Relaxed structures: Ta2V3Si

Films of Ta2V3Si with (10-10) faces were cut to different thicknesses. Each has the bulk's composition, and bare surfaces. Indices refer to the conventional cell of the ordered crystal (P63/mmc). The in-plane lattice was held at the bulk's, and all atoms relaxed.

Ta2V3Si (P63/mmc), relaxed in PBEsol (Quantum ESPRESSO):
{"group": "P6_3/mmc", "cell": {"a": 4.874, "c": 8.325}, "sites": [["Si", "2a", 0, 0, 0], ["Ta", "4f", "1/3", "2/3", 0.5621], ["V", "6h", 0.1708, 0.3416, 0.25]]}

The (10-10) surface of Ta2V3Si (P63/mmc), 4.2 Å film, relaxed in PBEsol (Quantum ESPRESSO):
12
Lattice="4.8742 0 0 0 8.3251 0 0 0 15.8863" pbc="T T F"
V 2.437 6.244 6.511
Ta 0 4.785 6.751
Ta 0 7.703 6.751
V 1.068 2.081 6.988
V 3.806 2.081 6.988
Si 2.437 0 7.943
Si 2.437 4.163 7.943
V 1.068 6.244 8.898
V 3.806 6.244 8.898
Ta 0 0.623 9.135
Ta 0 3.54 9.135
V 2.437 2.081 9.375

The (10-10) surface of Ta2V3Si (P63/mmc), 8.4 Å film, relaxed in PBEsol (Quantum ESPRESSO):
24
Lattice="4.8742 0 0 0 8.3251 0 0 0 20.1101" pbc="T T F"
V 2.437 6.244 6.442
Ta 0 4.824 6.717
Ta 0 7.664 6.717
V 0.996 2.081 7.159
V 3.878 2.081 7.159
Si 2.437 4.2 7.951
Si 2.437 8.288 7.951
V 1.193 6.244 8.725
V 3.681 6.244 8.725
V 2.437 2.081 9.285
Ta 0 0.521 9.366
Ta 0 3.642 9.366
Ta 2.437 4.684 10.744
Ta 2.437 7.804 10.744
V 0 6.244 10.825
V 1.244 2.081 11.385
V 3.63 2.081 11.385
Si 0 0.037 12.159
Si 0 4.125 12.159
V 1.441 6.244 12.951
V 3.433 6.244 12.951
Ta 2.437 0.661 13.393
Ta 2.437 3.501 13.393
V 0 2.081 13.668

The (10-10) surface of Ta2V3Si (P63/mmc), 12.7 Å film, relaxed in PBEsol (Quantum ESPRESSO):
36
Lattice="4.8742 0 0 0 8.3251 0 0 0 24.3339" pbc="T T F"
V 2.437 6.244 6.445
Ta 0 4.811 6.723
Ta 0 7.677 6.723
V 1.018 2.081 7.163
V 3.856 2.081 7.163
Si 2.437 4.183 7.97
Si 2.437 8.304 7.97
V 1.201 6.244 8.702
V 3.673 6.244 8.702
Ta 0 0.528 9.345
V 2.437 2.081 9.334
Ta 0 3.634 9.345
Ta 2.437 4.678 10.742
Ta 2.437 7.81 10.742
V 0 6.244 10.759
V 1.254 2.081 11.422
V 3.62 2.081 11.422
Si 0 0 12.167
Si 0 4.163 12.167
V 1.254 6.244 12.912
V 3.62 6.244 12.912
Ta 2.437 0.515 13.592
V 0 2.081 13.575
Ta 2.437 3.647 13.592
Ta 0 4.691 14.989
V 2.437 6.244 14.999
Ta 0 7.797 14.989
V 1.201 2.081 15.632
V 3.673 2.081 15.632
Si 2.437 0.021 16.364
Si 2.437 4.142 16.364
V 1.018 6.244 17.171
V 3.856 6.244 17.171
Ta 0 0.648 17.611
Ta 0 3.514 17.611
V 2.437 2.081 17.889
